Computed properties of Ba3SrAu2O (Cmmm)

Ba3SrAu2O was built from Ba4Au2O (I4/mmm) by replacing 25% of the Ba by Sr in an ordered pattern, then rearranging the Sr and Ba atoms into a pattern of space group Cmmm.

How was it computed?
Structure relaxed by PBEsol in the program VASP. Relaxed separately: the machine-learned potential MACE-MPA-0.

Computing times, on virtual CPUs of a shared Intel Xeon server
Method | k-points | One run
PBEsol (VASP) | 4×5×5 | 4.6 min on 12 CPUs
r2SCAN (VASP) | 4×5×5 | 9.3 min on 8 CPUs
MACE-MPA-0 | n/a | under 1 s on 1 CPU
One run is the wall time to compute the 14-atom cell from scratch, at fixed geometry with those k-points, plus any analysis of its bands, orbitals and charges, which differs between methods.

A machine-learned potential finds that this structure, once disturbed, distorts and gains at least 27 meV per atom. The density of states is a broadened average over interpolated bands, and can be 20% or more from the value at the Fermi level itself.

Where are the atoms?
The crystal is orthorhombic (Cmmm). Its primitive cell in extended XYZ format, in Å:
14
Lattice="-5.163 5.163 0 -5.156 -5.156 0 -2.578 -2.578 8.2166" pbc="T T T"
O 0 0 0
O -5.159 0.004 0
Ba -5.171 2.587 0
Ba -5.148 -2.58 0
Ba -2.576 -0.008 0
Ba -7.743 0.015 0
Ba -5.159 0.004 2.92
Ba -7.737 -2.574 5.297
Sr -5.156 -5.156 2.89
Sr -2.578 -2.578 5.327
Au -5.156 -5.156 6
Au -5.159 0.004 6.077
Au -7.737 -2.574 2.14
Au -2.578 -2.578 2.217

What does the calculation predict?
Property | PBEsol | MACE-MPA-0
Formation energy (eV/atom) | −1.098 | −1.109
Volume per atom (Å³) | 31.25 | 33.99
Density of states within 0.4 eV of E_F (states/eV per atom) | 0.71 | n/a

It has no band gap in PBEsol, and the states at the Fermi level are mainly Au p and Ba d.

What is known of its stability?
At 0 K, MACE-MPA-0 finds it unstable, with imaginary vibration at the zone centre (down to 139i cm⁻¹). In PBEsol another ordering, of space group Cmme, lies 47 meV/atom lower.